Orthorhombic Sn5PbS2Se2Te2 from first principles

Sn5PbS2Se2Te2 was built from Pb3SSeTe (I4mm; itself made from PbS by substitution) by replacing 83.3% of the Pb by Sn in an ordered pattern.

How was it computed?
The DFT code relaxed the cell in HSE06, with the DFT code's soft PAW datasets, plane waves to 420 eV, Gaussian smearing of 0.02 eV. That geometry also served for Hartree-Fock. A copy was also relaxed with r2SCAN+SOC.

Computing times, on virtual CPUs of a shared AMD EPYC server
Method | k-points | One run
HSE06 | 4×4×4 | 1.8 min on 4 CPUs
r2SCAN | 4×4×4 | 98 s on 1 CPU
r2SCAN+SOC | 4×4×4 | 91 s on 4 CPUs
Hartree-Fock | 2×2×2 | 2.5 min on 1 CPU
One run is the wall time to compute the 12-atom cell from scratch, at fixed geometry with those k-points, plus any analysis of its bands, orbitals and charges, which differs between methods.

A machine-learned potential finds that this structure, once disturbed, distorts and gains at least 11 meV per atom. The formation energy's elemental references include the S8 molecule. Hartree-Fock is exact exchange with no correlation, and so no screening. Hartree-Fock typically makes a semiconductor's gap 5.9 eV too wide.

What does the calculation predict?
Method | Band gap (eV) | Formation energy (eV/atom) | Volume per atom (Å³)
HSE06 | 0.31 | −0.338 | 28.86
r2SCAN+SOC | 0.00 | −0.345 | 28.97
Hartree-Fock | 4.03 | n/a | n/a

In HSE06 the gap is indirect.

What is known of its stability?
The polar vibrations of monochalcogenides of Ge, Sn or Pb are sensitive to the pseudopotential, the basis and, with a narrow gap or none, the k-mesh. Under one functional, two programs can differ on them by tens of cm⁻¹, and even on whether the cell is stable, so a difference between methods needn't come from the functional. At 0 K, PBEsol in a DFT program finds it unstable, with imaginary vibration at the zone centre (down to 85i cm⁻¹).

Where are the atoms?
data_Sn5PbS2Se2Te2
_symmetry_space_group_name_H-M 'Amm2'
_symmetry_Int_Tables_number 38
_cell_length_a 6.111
_cell_length_b 6.111
_cell_length_c 18.545
_cell_angle_alpha 90
_cell_angle_beta 90
_cell_angle_gamma 90
loop_
_atom_site_label
_atom_site_fract_x
_atom_site_fract_y
_atom_site_fract_z
S1 0 0 0.1728
S2 0.5 0 0.6721
Se1 0 0 0.5102
Se2 0.5 0 0.0037
Te1 0.5 0 0.3419
Te2 0 0 0.8415
Sn1 0 0 0.0028
Sn2 0.5 0 0.5046
Sn3 0 0 0.3159
Sn4 0.5 0 0.8172
Pb1 0.5 0 0.1587
Sn5 0 0 0.6587